Relaxed structures: InGa6As7

In InGa6As7, every As atom was replaced by P or Sb. Each began in the structure of InGa6As7, and the atoms and the lattice relaxed within its symmetry.

InGa6As7 (I-4m2), relaxed in PBEsol (our DFT code):
{"group": "I-4m2", "cell": {"a": 4.046, "c": 40.036}, "sites": [["As", "2d", 0, 0.5, 0.75], ["As", "4f", 0, 0.5, 0.0406], ["As", "4f", 0, 0.5, 0.1801], ["As", "4f", 0, 0.5, 0.6103], ["Ga", "4e", 0, 0, 0.0753], ["Ga", "4e", 0, 0, 0.2151], ["Ga", "4e", 0, 0, 0.3548], ["In", "2b", 0, 0, 0.5]]}

InGa6As7 (I-4m2), relaxed in BEEF-vdW (VASP):
{"group": "I-4m2", "cell": {"a": 4.133, "c": 40.921}, "sites": [["As", "2d", 0, 0.5, 0.75], ["As", "4f", 0, 0.5, 0.0406], ["As", "4f", 0, 0.5, 0.1801], ["As", "4f", 0, 0.5, 0.6103], ["Ga", "4e", 0, 0, 0.0752], ["Ga", "4e", 0, 0, 0.2151], ["Ga", "4e", 0, 0, 0.3548], ["In", "2b", 0, 0, 0.5]]}

InGa6P7 (I-4m2), relaxed in BEEF-vdW (VASP):
{"group": "I-4m2", "cell": {"a": 3.944, "c": 39.166}, "sites": [["Ga", "4e", 0, 0, 0.0756], ["Ga", "4e", 0, 0, 0.2152], ["Ga", "4e", 0, 0, 0.3546], ["In", "2b", 0, 0, 0.5], ["P", "2d", 0, 0.5, 0.75], ["P", "4f", 0, 0.5, 0.041], ["P", "4f", 0, 0.5, 0.1803], ["P", "4f", 0, 0.5, 0.6105]]}

InGa6Sb7 (I-4m2), relaxed in PBEsol (our DFT code):
{"group": "I-4m2", "cell": {"a": 4.379, "c": 42.923}, "sites": [["Ga", "4e", 0, 0, 0.0749], ["Ga", "4e", 0, 0, 0.215], ["Ga", "4e", 0, 0, 0.3551], ["In", "2b", 0, 0, 0.5], ["Sb", "2d", 0, 0.5, 0.75], ["Sb", "4f", 0, 0.5, 0.0401], ["Sb", "4f", 0, 0.5, 0.18], ["Sb", "4f", 0, 0.5, 0.6099]]}

InGa6Sb7 (I-4m2), relaxed in BEEF-vdW (VASP):
{"group": "I-4m2", "cell": {"a": 4.485, "c": 43.964}, "sites": [["Ga", "4e", 0, 0, 0.0749], ["Ga", "4e", 0, 0, 0.215], ["Ga", "4e", 0, 0, 0.355], ["In", "2b", 0, 0, 0.5], ["Sb", "2d", 0, 0.5, 0.75], ["Sb", "4f", 0, 0.5, 0.04], ["Sb", "4f", 0, 0.5, 0.18], ["Sb", "4f", 0, 0.5, 0.61]]}

InGa6P7 (I-4m2), held on the lattice of InGa6As7, relaxed in r2SCAN (our DFT code):
{"group": "I-4m2", "cell": {"a": 4.05, "c": 40.155}, "sites": [["Ga", "4e", 0, 0, 0.0754], ["Ga", "4e", 0, 0, 0.2151], ["Ga", "4e", 0, 0, 0.3547], ["In", "2b", 0, 0, 0.5], ["P", "2d", 0, 0.5, 0.75], ["P", "4f", 0, 0.5, 0.0408], ["P", "4f", 0, 0.5, 0.1802], ["P", "4f", 0, 0.5, 0.6104]]}

InGa6P7 (I-4m2), held on the lattice of InGa6As7, relaxed in PBEsol (our DFT code):
{"group": "I-4m2", "cell": {"a": 4.046, "c": 40.036}, "sites": [["Ga", "4e", 0, 0, 0.0753], ["Ga", "4e", 0, 0, 0.2151], ["Ga", "4e", 0, 0, 0.3548], ["In", "2b", 0, 0, 0.5], ["P", "2d", 0, 0.5, 0.75], ["P", "4f", 0, 0.5, 0.0407], ["P", "4f", 0, 0.5, 0.1802], ["P", "4f", 0, 0.5, 0.6103]]}

InGa6P7 (I-4m2), held on the lattice of InGa6As7, relaxed in BEEF-vdW (VASP):
{"group": "I-4m2", "cell": {"a": 4.133, "c": 40.922}, "sites": [["Ga", "4e", 0, 0, 0.0752], ["Ga", "4e", 0, 0, 0.215], ["Ga", "4e", 0, 0, 0.3548], ["In", "2b", 0, 0, 0.5], ["P", "2d", 0, 0.5, 0.75], ["P", "4f", 0, 0.5, 0.0406], ["P", "4f", 0, 0.5, 0.1801], ["P", "4f", 0, 0.5, 0.6102]]}
